Relaxed structures: Sn2SiGe3

Films of Sn2SiGe3 with (010) faces were cut to different thicknesses. Hydrogen caps every broken bond. Indices refer to the conventional cell of the ordered crystal (Cm). The in-plane lattice was held at the bulk's, and all atoms relaxed.

Sn2SiGe3 (Cm), relaxed in PBEsol (GPAW):
{"group": "Cm", "cell": {"a": 13.826, "b": 4.191, "c": 5.939, "beta": 115.2}, "sites": [["Ge", "2a", 0.1614, 0.5, 0.6499], ["Ge", "2a", 0.175, 0, 0.4334], ["Ge", "2a", 0.4988, 0, 0.723], ["Si", "2a", 0.3321, 0, 0.3545], ["Sn", "2a", 0.0075, 0, 0.9961], ["Sn", "2a", 0.3253, 0.5, 0.0932]]}

The (010) surface of Sn2SiGe3 (Cm), 4.2 Å film, hydrogen-capped, relaxed in PBEsol (GPAW):
24
Lattice="12.5102 0.0006 0 -0.0252 5.939 0 0 0 17.9325" pbc="T T F"
H 5.977 2.025 6.278
H 8.587 5.43 6.275
H 10.664 2.018 6.728
H 3.862 5.407 6.761
H 0.037 5.253 6.901
H 2.055 2.178 6.963
Sn 6.116 2.965 7.718
Sn 8.447 4.494 7.717
Ge 10.537 2.94 7.983
Ge 3.996 4.475 8.008
Si 2.061 3.079 8.175
Ge 0.022 4.331 8.165
Si 8.329 0.11 9.758
Ge 6.29 1.362 9.767
Ge 10.263 1.505 9.924
Ge 4.269 5.909 9.949
Sn 2.205 1.524 10.215
Sn 12.358 5.935 10.214
H 6.305 2.284 11.032
H 8.298 5.148 10.969
H 10.129 2.438 11.172
H 4.396 4.987 11.205
H 2.344 2.46 11.657
H 12.22 4.995 11.655

The (010) surface of Sn2SiGe3 (Cm), 6.3 Å film, hydrogen-capped, relaxed in PBEsol (GPAW):
30
Lattice="12.5102 0.0006 0 -0.0252 5.939 0 0 0 20.028" pbc="T T F"
H 6.1 1.97 6.482
H 8.489 5.504 6.512
H 12.406 5.163 6.637
H 2.183 2.254 6.705
H 10.415 1.97 6.776
H 4.099 5.453 6.778
Sn 6.14 2.929 7.92
Si 2.083 3.112 7.943
Ge 0.001 4.292 7.934
Sn 8.426 4.532 7.941
Ge 10.491 2.922 8.017
Ge 4.037 4.491 8.013
Si 8.355 0.133 10.014
Ge 6.259 1.344 10.014
Ge 10.332 1.52 10.014
Sn 2.166 1.589 10.014
Ge 4.198 5.886 10.014
Sn 12.407 5.871 10.014
Ge 10.491 2.922 12.011
Ge 4.037 4.491 12.015
Sn 6.14 2.929 12.108
Si 2.083 3.112 12.085
Ge 0.001 4.292 12.094
Sn 8.426 4.532 12.087
H 4.099 5.453 13.25
H 10.415 1.97 13.252
H 2.183 2.254 13.323
H 12.406 5.163 13.391
H 6.1 1.97 13.546
H 8.489 5.504 13.516

The (010) surface of Sn2SiGe3 (Cm), 8.4 Å film, hydrogen-capped, relaxed in PBEsol (GPAW):
36
Lattice="12.5102 0.0006 0 -0.0252 5.939 0 0 0 22.1235" pbc="T T F"
H 6.06 2.02 6.418
H 8.526 5.467 6.458
H 2.177 2.238 6.742
H 12.422 5.166 6.658
H 10.455 1.945 6.809
H 4.052 5.478 6.82
Sn 6.128 2.945 7.879
Sn 8.438 4.52 7.903
Ge 10.506 2.918 8.037
Si 2.08 3.103 7.977
Ge 0.007 4.296 7.957
Ge 4.02 4.496 8.041
Si 8.356 0.137 9.964
Ge 6.259 1.338 9.957
Ge 10.332 1.523 10.043
Sn 2.164 1.595 10.065
Ge 4.198 5.883 10.051
Sn 12.406 5.864 10.051
Sn 6.164 2.894 12.073
Ge 10.466 2.914 12.072
Ge 4.064 4.492 12.081
Sn 8.407 4.565 12.059
Si 2.088 3.106 12.159
Ge -0.008 4.307 12.167
Si 8.348 0.134 14.147
Ge 10.288 1.527 14.083
Ge 4.238 5.887 14.086
Ge 6.275 1.327 14.166
Sn 2.196 1.55 14.22
Sn 12.37 5.915 14.244
H 10.319 2.509 15.304
H 4.187 4.914 15.314
H 8.42 5.208 15.381
H 6.179 2.196 15.466
H 2.283 2.497 15.665
H 12.303 4.99 15.706
